Cubic ZnLaYAl from first principles

This crystal was derived from MgLaYAl (F-43m) by replacing Mg by Zn.

Structure relaxed by r2SCAN in our DFT code. Also run on that structure: RPA@r2SCAN (VASP). Relaxed separately: the hybrid HSE06 (our DFT code) and PBEsol (our DFT code).

Computing times, on virtual CPUs of a shared AMD EPYC server
Method | k-points | One run
r2SCAN (our DFT code) | 9×9×9 | 29 s on 1 CPU
r2SCAN (VASP) | 9×9×9 | not given
PBEsol (our DFT code) | 9×9×9 | 19 s on 1 CPU
SCAN (GPAW) | 9×9×9 | not given
r2SCAN-L (VASP) | 9×9×9 | not given
HSE06 (our DFT code) | 7×7×7 | 68 s on 2 CPUs
RPA@r2SCAN (VASP) | n/a | not given
One run is the wall time to compute the 4-atom cell from scratch, at fixed geometry with those k-points, plus any analysis of its bands, orbitals and charges, which differs between methods. The RPA's time for a cell covers about twenty starts of its program, on the primitive cell and several k-meshes, which count as one run.

The RPA's numerical error is about 5 meV per atom in a crystal with a clear gap and 15 in one without, or at times three times that, so it doesn't resolve smaller differences. The Fermi velocity is from interpolated bands, which at times puts it 10 to 20% too low. HSE06 tends to make a metal's bands too wide and its moments too large, so a GGA is often nearer to measurement. The density of states is a broadened average over interpolated bands, and can be 20% or more from the value at the Fermi level itself.

The crystal is cubic, F-43m (No. 216), with a = 7.399 Å. Its sites are Zn 4c (1/4, 1/4, 1/4); Al 4d (1/4, 1/4, 3/4); Y 4b (0, 0, 1/2); La 4a (0, 0, 0).

At 0 K, r2SCAN finds no imaginary vibration at the zone centre.

Property | r2SCAN | HSE06 | PBEsol | RPA@r2SCAN
Formation energy (eV/atom) | −0.387 | −0.425 | −0.339 | −0.383
Volume per atom (Å³) | 25.31 | 25.49 | 24.29 | n/a
Bulk modulus (GPa) | n/a | 57 | 59 | n/a
Density of states at E_F (states/eV per atom) | 0.70 | 0.52 | 0.87 | n/a
Shear modulus (GPa) | n/a | 39 | 34 | n/a
Debye temperature from elasticity (K) | n/a | 306 | 283 | n/a
Highest phonon at Γ (cm⁻¹) | 220 | 219 | 222 | n/a
Mean Fermi velocity (10⁵ m/s) | 3.4 | 4.4 | 2.8 | n/a

It has no band gap in r2SCAN, and the states at the Fermi level are mainly Y d and La d. It has none in HSE06 either.